Relaxed structures: K4SeTe

In K4SeTe, every K atom was replaced by Rb or Cs. Each began in the structure of K4SeTe, and the atoms and the lattice relaxed within its symmetry.

K4SeTe (P4/mmm), relaxed in r2SCAN (VASP):
{"group": "P4/mmm", "cell": {"a": 5.602, "c": 7.964}, "sites": [["K", "4i", 0, 0.5, 0.2623], ["Se", "1d", 0.5, 0.5, 0.5], ["Te", "1a", 0, 0, 0]]}

K4SeTe (P4/mmm), relaxed in LDA (SIESTA):
{"group": "P4/mmm", "cell": {"a": 5.43, "c": 7.728}, "sites": [["K", "4i", 0, 0.5, 0.2625], ["Se", "1d", 0.5, 0.5, 0.5], ["Te", "1a", 0, 0, 0]]}

Rb4SeTe (P4/mmm), relaxed in PBEsol (VASP):
{"group": "P4/mmm", "cell": {"a": 5.785, "c": 8.229}, "sites": [["Rb", "4i", 0, 0.5, 0.2618], ["Se", "1d", 0.5, 0.5, 0.5], ["Te", "1a", 0, 0, 0]]}

Cs4SeTe (P4/mmm), relaxed in PBEsol (VASP):
{"group": "P4/mmm", "cell": {"a": 6.031, "c": 8.593}, "sites": [["Cs", "4i", 0, 0.5, 0.2625], ["Se", "1d", 0.5, 0.5, 0.5], ["Te", "1a", 0, 0, 0]]}

Cs4SeTe (P4/mmm), relaxed in LDA (SIESTA):
{"group": "P4/mmm", "cell": {"a": 5.901, "c": 8.417}, "sites": [["Cs", "4i", 0, 0.5, 0.2635], ["Se", "1d", 0.5, 0.5, 0.5], ["Te", "1a", 0, 0, 0]]}

Rb4SeTe (P4/mmm), held on the lattice of K4SeTe, relaxed in r2SCAN (VASP):
{"group": "P4/mmm", "cell": {"a": 5.602, "c": 7.964}, "sites": [["Rb", "4i", 0, 0.5, 0.264], ["Se", "1d", 0.5, 0.5, 0.5], ["Te", "1a", 0, 0, 0]]}

Rb4SeTe (P4/mmm), held on the lattice of K4SeTe, relaxed in PBEsol (VASP):
{"group": "P4/mmm", "cell": {"a": 5.547, "c": 7.891}, "sites": [["Rb", "4i", 0, 0.5, 0.2633], ["Se", "1d", 0.5, 0.5, 0.5], ["Te", "1a", 0, 0, 0]]}

Rb4SeTe (P4/mmm), held on the lattice of K4SeTe, relaxed in LDA (SIESTA):
{"group": "P4/mmm", "cell": {"a": 5.43, "c": 7.727}, "sites": [["Rb", "4i", 0, 0.5, 0.2639], ["Se", "1d", 0.5, 0.5, 0.5], ["Te", "1a", 0, 0, 0]]}
